Crystal record: MnFe2PtNi4 (P4/mmm)

The starting structure is that of NiFe (P4/mmm), with 1/4 of the Fe replaced by Pt and 1/4 of the Fe replaced by Mn in one ordered arrangement.

Method
VASP relaxed the cell in PBEsol, with PBE PAW potentials (Mn_pv, Fe, Ni, Pt), a 500 eV cutoff, Gaussian smearing of 0.1 eV. That geometry also served for the hybrid HSE06 (our DFT code).

Computing times, on virtual CPUs of a shared AMD EPYC server
Method | k-points | One run
PBEsol (VASP) | 11×11×5 | not given
mBEEF (VASP) | 11×11×5 | not given
r2SCAN (our DFT code) | 11×11×5 | 2.3 min on 2 CPUs
HSE06 (our DFT code) | 9×9×4 | 98 s on 12 CPUs
PBEsol+DMFT (w2dynamics) | 14×14×6 | not given
One run is the wall time to compute the 8-atom cell from scratch, at fixed geometry with those k-points, plus any analysis of its bands, orbitals and charges, which differs between methods. DMFT's k-points and times are for primitive cells, which can have fewer atoms, and one run covers its bands and all the iterations of its loop.

The formation energy's elemental references include antiferromagnetic fcc Mn. The anisotropy is the energy with the spins across an axis, as a mean over such directions, less that with them along it. Here that axis is the crystal's main axis of symmetry. It is the spin-orbit part alone, with no dipolar or shape energy, for a perfectly ordered crystal at 0 K, from the magnetic force theorem on a finer k-mesh than the one listed (in the first method, 18×18×9). In tests on 17 metals, PBEsol gave the measured sign for 16, but came within a factor of two for only 10. HSE06 tends to make a metal's bands too wide and its moments too large, so a GGA is often nearer to measurement. Bulk MnFe2PtNi4 was computed with parallel spins. At its relaxed geometry under PBEsol, the lower of two antiparallel starts ends within 15 meV per magnetic atom, so the true order is left open.

Structure
The crystal is tetragonal (P4/mmm). Its primitive cell in extended XYZ format, in Å:
8
Lattice="3.5739 0 0 0 3.5739 0 0 0 7.1796" pbc="T T T"
Mn 1.787 1.787 0
Fe 0 0 0
Fe 0 0 3.59
Ni 0 1.787 1.744
Ni 0 1.787 5.436
Ni 1.787 0 1.744
Ni 1.787 0 5.436
Pt 1.787 1.787 3.59

Properties
Property | PBEsol | HSE06
Formation energy (eV/atom) | −0.051 | n/a
Spin moment per atom (μB) | 1.36 | 1.68
Volume per atom (Å³) | 11.46 | n/a
Magnetocrystalline anisotropy (positive for an easy axis), in meV/atom | −0.399 | n/a

It has no band gap in PBEsol, and the states at the Fermi level are mainly Ni d and Fe d. It has none in HSE06 either. In our DFT code, PBEsol gives a magnetocrystalline anisotropy (positive for an easy axis) of −0.452 meV/atom. r2SCAN in our DFT code disagrees on the magnetocrystalline anisotropy (positive for an easy axis), giving −0.203 meV/atom. Dynamical mean-field theory (PBEsol+DMFT in w2dynamics; U = 6.6 eV and J = 0.82 eV on Fe d; U = 6 eV and J = 0.76 eV on Mn d; U = 8.5 eV and J = 0.93 eV on Ni d) describes the paramagnet at 600 K. Such results depend on U and J. The paramagnet is a bad metal, in which d electrons of Mn and Fe scatter too strongly to form quasiparticles, so it has no mass enhancement. It has unscreened d moments of up to 3.1 μB.

Stability
At 0 K, PBEsol in our DFT code finds no imaginary vibration at the zone centre.